Computed properties of RbKLaYO4 (P2/m)

This crystal was built from K2LaYO4 (P2/m) by replacing 50% of the K by Rb in an ordered pattern.

Structure relaxed by HSE06 in our DFT code. Also run on that structure: SCAN (VASP). Relaxed separately: r2SCAN (our DFT code) and the machine-learned potential SevenNet-0.

Computing times, on virtual CPUs of a shared AMD EPYC server
Method | k-points | One run
HSE06 (our DFT code) | 5×8×5 | 76 s on 2 CPUs
r2SCAN (our DFT code) | 5×8×5 | 49 s on 1 CPU
SCAN (VASP) | 5×8×5 | not given
TASK (VASP) | 5×8×5 | not given
CAM-B3LYP (our DFT code) | 3×4×3 | 74 s on 1 CPU
HSE06+BSE (VASP) | 4×7×4 | not given
SevenNet-0 | n/a | under 1 s on 1 CPU
One run is the wall time to compute the 8-atom cell from scratch, at fixed geometry with those k-points, plus any analysis of its bands, orbitals and charges, which differs between methods. Semilocal runs correct the energies, forces and stresses of CAM-B3LYP (our DFT code) for a coarse k-mesh, and a single run's time leaves them out. The time of a method with +BSE in its name includes its semilocal bands and screening, but not the run whose gap it borrows.

The crystal is monoclinic (P2/m). Its primitive cell in fractional coordinates:
a, b, c = 6.234, 3.589, 6.699 Å; α, β, γ = 90°, 107.91°, 90°
O 0.2431 0 0.6854
O 0.7569 0 0.3146
O 0.2858 0.5 0.3193
O 0.7142 0.5 0.6807
Rb 0 0 0
K 0.5 0.5 0
Y 0.5 0 0.5
La 0 0.5 0.5

Rb has 6 O at 2.94 to 2.95 Å; K has 6 O at 2.85 to 2.86 Å; La has 6 O at 2.43 to 2.44 Å.

Band gap (eV): HSE06 gives 4.78, r2SCAN gives 3.78, SCAN gives 3.75
Formation energy (eV/atom): HSE06 gives −2.728, r2SCAN gives −2.904, SevenNet-0 gives −2.700
Volume per atom (Å³): HSE06 gives 17.83, r2SCAN gives 17.84, SevenNet-0 gives 18.26
Bulk modulus (GPa): SevenNet-0 gives 72
Harmonic-mean electron mass (m_e): r2SCAN gives 0.674, SCAN gives 0.668
Harmonic-mean hole mass (m_e): r2SCAN gives 1.24, SCAN gives 1.24
Shear modulus (GPa): SevenNet-0 gives 36

In HSE06 the gap is direct. CAM-B3LYP typically makes a semiconductor's gap 2.5 eV too wide. The hybrid CAM-B3LYP in our DFT code disagrees on the band gap, giving 7.98 eV. Excitons were added by the Bethe-Salpeter equation (HSE06+BSE, in VASP), on PBEsol bands moved rigidly to the gap of HSE06. The equation's k-mesh and limited bands can put its refractive index 5% off, or 10% near the absorption edge. HSE06's gap is often 1 to 3 eV too narrow in a wide-gap crystal, and about 1 eV in a thin film, which puts the excitons too low by as much, and an index up to 15% too high. In HSE06+BSE, the mean refractive index at 589 nm is 2.00.

At 0 K, HSE06 finds no imaginary vibration at the zone centre.